Relaxed structures: ScTaSbP

A uniaxial stress strained ScTaSbP along [0001]. Positive strain is tensile. Indices refer to the conventional cell of the ordered crystal (P-6m2). The atoms and the rest of the lattice relaxed, so that the only stress is the imposed one.

ScTaSbP (P-6m2), relaxed in PBEsol (VASP):
{"group": "P-6m2", "cell": {"a": 3.724, "c": 26.057}, "sites": [["P", "2g", 0, 0, 0.1317], ["P", "2g", 0, 0, 0.382], ["Sb", "1e", "2/3", "1/3", 0], ["Sb", "1f", "2/3", "1/3", 0.5], ["Sb", "2h", "1/3", "2/3", 0.2638], ["Sc", "2h", "1/3", "2/3", 0.0764], ["Sc", "2i", "2/3", "1/3", 0.1866], ["Ta", "2h", "1/3", "2/3", 0.4266], ["Ta", "2i", "2/3", "1/3", 0.3366]]}

ScTaSbP (P-6m2), -1.2% uniaxial strain along [0001], relaxed in PBEsol (VASP):
{"group": "P-6m2", "cell": {"a": 3.742, "c": 25.748}, "sites": [["P", "2g", 0, 0, 0.1316], ["P", "2g", 0, 0, 0.3819], ["Sb", "1e", "2/3", "1/3", 0], ["Sb", "1f", "2/3", "1/3", 0.5], ["Sb", "2h", "1/3", "2/3", 0.2634], ["Sc", "2h", "1/3", "2/3", 0.076], ["Sc", "2i", "2/3", "1/3", 0.1866], ["Ta", "2h", "1/3", "2/3", 0.4266], ["Ta", "2i", "2/3", "1/3", 0.3364]]}

ScTaSbP (P-6m2), +1.2% uniaxial strain along [0001], relaxed in PBEsol (VASP):
{"group": "P-6m2", "cell": {"a": 3.706, "c": 26.373}, "sites": [["P", "2g", 0, 0, 0.1319], ["P", "2g", 0, 0, 0.3821], ["Sb", "1e", "2/3", "1/3", 0], ["Sb", "1f", "2/3", "1/3", 0.5], ["Sb", "2h", "1/3", "2/3", 0.2641], ["Sc", "2h", "1/3", "2/3", 0.0769], ["Sc", "2i", "2/3", "1/3", 0.1868], ["Ta", "2h", "1/3", "2/3", 0.4267], ["Ta", "2i", "2/3", "1/3", 0.3368]]}

ScTaSbP (P-6m2), +2.4% uniaxial strain along [0001], relaxed in PBEsol (VASP):
{"group": "P-6m2", "cell": {"a": 3.689, "c": 26.686}, "sites": [["P", "2g", 0, 0, 0.1322], ["P", "2g", 0, 0, 0.3822], ["Sb", "1e", "2/3", "1/3", 0], ["Sb", "1f", "2/3", "1/3", 0.5], ["Sb", "2h", "1/3", "2/3", 0.2644], ["Sc", "2h", "1/3", "2/3", 0.0774], ["Sc", "2i", "2/3", "1/3", 0.1869], ["Ta", "2h", "1/3", "2/3", 0.4267], ["Ta", "2i", "2/3", "1/3", 0.3369]]}

ScTaSbP (P-6m2), +2.4% uniaxial strain along [0001], other dimensions held, relaxed in PBEsol (VASP):
{"group": "P-6m2", "cell": {"a": 3.724, "c": 26.686}, "sites": [["P", "2g", 0, 0, 0.1324], ["P", "2g", 0, 0, 0.3826], ["Sb", "1e", "2/3", "1/3", 0], ["Sb", "1f", "2/3", "1/3", 0.5], ["Sb", "2h", "1/3", "2/3", 0.2652], ["Sc", "2h", "1/3", "2/3", 0.0774], ["Sc", "2i", "2/3", "1/3", 0.1872], ["Ta", "2h", "1/3", "2/3", 0.4267], ["Ta", "2i", "2/3", "1/3", 0.3376]]}
